Relaxed structures: Pt2NiCu2Al7

The amount of Au in Pt2NiCu2Al7 was varied, by putting it in place of one Cu atom (next to 8 Al) in cells of 48 and 24 atoms. In each cell the atoms and the lattice relaxed.

Pt2NiCu2Al7 (Cm), relaxed in r2SCAN (doubtful: the k-mesh, or the interpolation on it, may be too coarse):
{"group": "Cm", "cell": {"a": 7.019, "b": 4.056, "c": 13.711, "beta": 99.91}, "sites": [["Al", "2a", 0.0614, 0.5, 0.6846], ["Al", "2a", 0.0625, 0, 0.1875], ["Al", "2a", 0.1825, 0, 0.5482], ["Al", "2a", 0.1895, 0.5, 0.0685], ["Al", "2a", 0.3093, 0, 0.9269], ["Al", "2a", 0.4351, 0.5, 0.8054], ["Al", "2a", 0.4438, 0, 0.3307], ["Cu", "2a", 0.0017, 0.5, 0.5054], ["Cu", "2a", 0.2472, 0, 0.7415], ["Ni", "2a", 0.3162, 0.5, 0.4483], ["Pt", "2a", 0.2519, 0.5, 0.2563], ["Pt", "2a", 0.4991, 0.5, 0.9968]]}

Pt2NiCu2Al7 (Cm), relaxed in HSE06 (doubtful: the k-mesh, or the interpolation on it, may be too coarse):
{"group": "Cm", "cell": {"a": 7.011, "b": 4.064, "c": 13.799, "beta": 99.85}, "sites": [["Al", "2a", 0.0617, 0.5, 0.6844], ["Al", "2a", 0.0625, 0, 0.1868], ["Al", "2a", 0.181, 0, 0.5454], ["Al", "2a", 0.1894, 0.5, 0.0688], ["Al", "2a", 0.3104, 0, 0.9284], ["Al", "2a", 0.4357, 0.5, 0.8074], ["Al", "2a", 0.4435, 0, 0.3315], ["Cu", "2a", 0.0017, 0.5, 0.506], ["Cu", "2a", 0.2472, 0, 0.7413], ["Ni", "2a", 0.3162, 0.5, 0.4479], ["Pt", "2a", 0.2513, 0.5, 0.2551], ["Pt", "2a", 0.4994, 0.5, 0.9969]]}

Pt2NiCu2Al7 (Cm), relaxed in HSE12s (doubtful: the k-mesh, or the interpolation on it, may be too coarse):
{"group": "Cm", "cell": {"a": 7.014, "b": 4.064, "c": 13.787, "beta": 99.89}, "sites": [["Al", "2a", 0.0613, 0.5, 0.6843], ["Al", "2a", 0.0629, 0, 0.187], ["Al", "2a", 0.1802, 0, 0.5438], ["Al", "2a", 0.1897, 0.5, 0.0688], ["Al", "2a", 0.3107, 0, 0.9297], ["Al", "2a", 0.4358, 0.5, 0.8082], ["Al", "2a", 0.4441, 0, 0.3312], ["Cu", "2a", 0.0013, 0.5, 0.5059], ["Cu", "2a", 0.247, 0, 0.7414], ["Ni", "2a", 0.3158, 0.5, 0.4479], ["Pt", "2a", 0.2517, 0.5, 0.2547], ["Pt", "2a", 0.4995, 0.5, 0.9972]]}

Au substituting for Cu (next to 8 Al) in Pt2NiCu2Al7 (Cm), 12.5% Au, relaxed in PBEsol (doubtful: differences from other cells or methods may come from unequal k-meshes, smearings or other settings):
48
Lattice="4.0901 -7.0797 -0.0209 -8.1763 0.0023 0.0209 -4.0544 2.3408 -13.3384" pbc="T T T"
Pt -4.053 -4.734 -13.322
Pt 0.034 -4.738 -13.333
Pt -6.094 -1.2 -13.313
Pt -2.013 -1.2 -13.322
Al -8.14 -0.019 -12.472
Al -6.1 -3.56 -12.419
Al -2.005 -3.561 -12.43
Al -4.053 -0.014 -12.419
Al -4.055 -4.662 -10.761
Al 0.033 -4.738 -10.776
Al -6.036 -1.233 -10.752
Al -2.076 -1.235 -10.761
Cu -6.096 -3.555 -9.903
Cu -2.014 -3.555 -9.913
Au -8.143 -0.017 -9.851
Cu -4.055 -0.021 -9.903
Al -8.141 -2.477 -9.106
Al -4.054 -2.378 -9.131
Al -10.271 1.211 -9.093
Al -6.012 1.212 -9.106
Al -2.026 -3.549 -7.254
Al -6.103 -3.547 -7.244
Al -4.066 -0.018 -7.244
Al -8.157 -0.009 -7.086
Cu -8.151 -2.382 -6.715
Cu -4.063 -2.373 -6.736
Cu -10.21 1.176 -6.701
Cu -6.099 1.172 -6.715
Ni -4.065 -4.726 -5.997
Ni 0.021 -4.73 -6.006
Ni -6.104 -1.194 -5.987
Ni -2.026 -1.194 -5.997
Al -2.052 -5.897 -4.389
Al 2.044 -5.898 -4.396
Al -4.094 -2.355 -4.383
Al -0.005 -2.352 -4.389
Pt -4.089 -4.716 -3.43
Pt -0.001 -4.718 -3.447
Pt -6.136 -1.176 -3.42
Pt -2.047 -1.178 -3.43
Al -6.129 -3.536 -2.529
Al -2.045 -3.538 -2.54
Al -8.177 0.002 -2.515
Al -4.089 -0.001 -2.529
Al -4.089 -4.718 -0.906
Al -0.001 -4.718 -0.92
Al -6.137 -1.175 -0.897
Al -2.045 -1.177 -0.906

Au substituting for Cu (next to 8 Al) in Pt2NiCu2Al7 (Cm), 12.5% Au, relaxed in r2SCAN (doubtful: differences from other cells or methods may come from unequal k-meshes, smearings or other settings):
48
Lattice="4.101 -7.0959 -0.0161 -8.1957 0.0036 0.0161 -4.0722 2.3511 -13.3524" pbc="T T T"
Pt -4.071 -4.739 -13.335
Pt 0.026 -4.743 -13.343
Pt -6.118 -1.196 -13.328
Pt -2.026 -1.197 -13.335
Al -8.169 -0.012 -12.498
Al -6.123 -3.561 -12.437
Al -2.018 -3.563 -12.444
Al -4.072 -0.009 -12.437
Al -4.072 -4.666 -10.772
Al 0.026 -4.743 -10.782
Al -6.057 -1.231 -10.765
Al -2.09 -1.233 -10.772
Cu -6.118 -3.557 -9.917
Cu -2.026 -3.559 -9.924
Au -8.171 -0.011 -9.874
Cu -4.073 -0.015 -9.917
Al -8.168 -2.473 -9.117
Al -4.071 -2.378 -9.141
Al -10.301 1.219 -9.108
Al -6.037 1.218 -9.117
Al -6.121 -3.553 -7.279
Al -2.034 -3.554 -7.286
Al -4.078 -0.015 -7.279
Al -8.178 -0.007 -7.12
Cu -8.173 -2.386 -6.713
Cu -4.076 -2.375 -6.732
Cu -10.236 1.182 -6.704
Cu -6.114 1.179 -6.713
Ni -4.076 -4.734 -6.005
Ni 0.021 -4.74 -6.009
Ni -6.121 -1.194 -5.997
Ni -2.033 -1.195 -6.005
Al -2.055 -5.909 -4.371
Al 2.049 -5.911 -4.378
Al -4.103 -2.359 -4.367
Al -0.005 -2.358 -4.371
Pt -4.099 -4.726 -3.431
Pt 0 -4.728 -3.443
Pt -6.15 -1.177 -3.423
Pt -2.051 -1.179 -3.431
Al -6.144 -3.542 -2.532
Al -2.05 -3.544 -2.54
Al -8.196 0.004 -2.519
Al -4.099 -0.001 -2.532
Al -4.1 -4.727 -0.905
Al -0.002 -4.727 -0.916
Al -6.152 -1.176 -0.898
Al -2.051 -1.178 -0.905

Au substituting for Cu (next to 8 Al) in Pt2NiCu2Al7 (Cm), 25% Au, relaxed in PBEsol (doubtful):
24
Lattice="2.0452 3.5424 0 -6.1546 3.5534 -0.0407 0.0708 -2.4025 13.4218" pbc="T T T"
Pt -6.146 3.549 -0.029
Pt -2.051 3.546 -0.014
Al -2.045 1.18 0.833
Al -4.107 4.733 0.87
Al -2.125 3.589 2.53
Al 0.065 -0.038 2.566
Cu -4.101 4.729 3.408
Au -2.052 1.185 3.464
Al -4.185 2.416 4.239
Al 0.095 2.306 4.3
Al -4.091 4.724 6.11
Al -2.042 1.179 6.245
Cu -4.099 2.367 6.63
Cu 0.017 2.352 6.68
Ni 0.016 -0.009 7.399
Ni -2.049 3.545 7.377
Al -4.015 2.318 8.984
Al 0.081 2.315 9.026
Pt -1.976 3.503 9.944
Pt 0.083 -0.048 9.956
Al -1.971 1.138 10.841
Al -4.028 4.687 10.822
Al 0.076 -0.044 12.484
Al -1.983 3.506 12.468

Au substituting for Cu (next to 8 Al) in Pt2NiCu2Al7 (Cm), 25% Au, relaxed in r2SCAN (doubtful: differences from other cells or methods may come from unequal k-meshes, smearings or other settings):
24
Lattice="2.0501 3.5509 0 -6.1695 3.562 -0.0523 0.09 -2.4192 13.4273" pbc="T T T"
Pt -6.156 3.554 -0.041
Pt -2.051 3.551 -0.021
Al -2.046 1.181 0.819
Al -4.112 4.741 0.857
Al -2.132 3.598 2.525
Al 0.067 -0.039 2.569
Cu -4.112 4.741 3.4
Au -2.057 1.188 3.454
Al -4.195 2.422 4.232
Al 0.091 2.315 4.301
Al -4.107 4.738 6.074
Al -2.052 1.185 6.222
Cu -4.117 2.377 6.637
Cu 0.011 2.361 6.692
Ni 0.01 -0.006 7.398
Ni -2.06 3.557 7.368
Al -3.993 2.305 8.999
Al 0.113 2.302 9.046
Pt -1.952 3.494 9.943
Pt 0.111 -0.064 9.96
Al -1.948 1.125 10.841
Al -4.01 4.683 10.816
Al 0.103 -0.059 12.489
Al -1.962 3.5 12.468
